Relaxed structures: CaO

The crystal structure of CaO was changed from rocksalt to P63/mmc or Pm-3m. The composition was held, and the atoms and the lattice relaxed within each structure's symmetry.

CaO (P63/mmc), relaxed in LDA (Quantum ESPRESSO):
{"group": "P6_3/mmc", "cell": {"a": 3.911, "c": 4.686}, "sites": [["Ca", "2c", "1/3", "2/3", 0.25], ["O", "2d", "1/3", "2/3", 0.75]]}

CaO (Pm-3m), unstable to distortion according to a learned potential, relaxed in r2SCAN (VASP):
{"group": "Pm-3m", "cell": {"a": 2.912}, "sites": [["Ca", "1a", 0, 0, 0], ["O", "1b", 0.5, 0.5, 0.5]]}
